Crystal record: CrRu6Pd2 (Immm)

CrRu6Pd2 was derived from CrNi8 (I4/mmm) by replacing Ni by Ru, then replacing 25% of the Ru by Pd in an ordered pattern.

We optimised the atoms and lattice with plane-wave PBEsol in VASP, keeping the symmetry. For comparison we relaxed it with the machine-learned potential MACE-MPA-0.

Computing times, on virtual CPUs of a shared Intel Xeon server
Method | k-points | One run
PBEsol (VASP) | 9×9×9 | not given
r2SCAN (GPAW) | 9×9×9 | 17 min on 8 CPUs
MS-B86bl (VASP) | 9×9×9 | not given
MACE-MPA-0 | n/a | under 1 s on 1 CPU
One run is the wall time to compute the 9-atom cell from scratch, at fixed geometry with those k-points, plus any analysis of its bands, orbitals and charges, which differs between methods.

The properties listed below are for a state with no moment on Cr. The density of states is a broadened average over interpolated bands, and can be 20% or more from the value at the Fermi level itself. A review of the runs doubts the formation energy from r2SCAN (GPAW) and MS-B86bl (VASP), as a missing or small moment may come from starting with too little spin, or none.

The crystal is orthorhombic (Immm). Its primitive cell in JSON:
{"lattice_angstrom": [[-4.0041, 3.9916, 1.8844], [4.0041, -3.9916, 1.8844], [4.0041, 3.9916, -1.8844]], "species": ["Cr", "Ru", "Ru", "Ru", "Ru", "Ru", "Ru", "Pd", "Pd"], "fractional": [[0.0, 0.0, 0.0], [0.3375, 0.3376, 0.6751], [0.6625, 0.6624, 0.3249], [0.3375, 0.6624, 0.9999], [0.6625, 0.3376, 0.0001], [0.3175, 0.0, 0.3175], [0.6825, 0.0, 0.6825], [0.0, 0.332, 0.332], [0.0, 0.668, 0.668]]}

Formation energy (eV/atom): PBEsol gives 0.112, MACE-MPA-0 gives 0.110
Volume per atom (Å³): PBEsol gives 13.39, MACE-MPA-0 gives 14.11
Bulk modulus (GPa): MACE-MPA-0 gives 254
Density of states within 0.4 eV of E_F (states/eV per atom): PBEsol gives 1.03

It has no band gap in PBEsol, and the states at the Fermi level are mainly Ru d.

At 0 K, MACE-MPA-0 finds no imaginary vibration in a supercell of 72 atoms. In PBEsol it is unstable against its elements.